Computed properties of Cd3Hg3SeTe5 (Cm)

Cd3Hg3SeTe5 was modelled from Cd3Zn3SeTe5 (Cm; itself made from CdTe by substitution) by replacing Zn by Hg.

PBEsol: plane-wave DFT (VASP), gave the structure
PET-OMat-S: machine-learned potential, relaxed for itself

Computing times, on virtual CPUs of a shared server
Method | k-points | One run
PBEsol (VASP) | 6×4×6 | 3 min on 6 CPUs
PET-OMat-S | n/a | under 1 s on 1 CPU
One run is the wall time to compute the 12-atom cell from scratch, at fixed geometry with those k-points, plus any analysis of its bands, orbitals and charges, which differs between methods.

data_Cd3Hg3SeTe5
_symmetry_space_group_name_H-M 'Cm'
_symmetry_Int_Tables_number 8
_cell_length_a 23.637
_cell_length_b 4.565
_cell_length_c 7.888
_cell_angle_alpha 90
_cell_angle_beta 109.38
_cell_angle_gamma 90
loop_
_atom_site_label
_atom_site_fract_x
_atom_site_fract_y
_atom_site_fract_z
Hg1 0.3303 0 0.9851
Hg2 0.1727 0 0.5088
Hg3 0.8303 0 0.5059
Se1 0.2925 0 0.6241
Cd1 0.0011 0 0.0037
Cd2 0.6661 0 0.9981
Cd3 0.499 0 0.498
Te1 0.6257 0 0.6231
Te2 0.9572 0 0.6269
Te3 0.1266 0 0.1297
Te4 0.7914 0 0.1248
Te5 0.4569 0 0.1218

Cd has 4 Te at 2.79 to 2.83 Å.

Property | PBEsol | PET-OMat-S
Formation energy (eV/atom) | −0.263 | −0.310
Volume per atom (Å³) | 33.45 | 35.62
Bulk modulus (GPa) | n/a | 35

It has no band gap in PBEsol.

At 0 K, PET-OMat-S finds no imaginary vibration in a supercell of 48 atoms.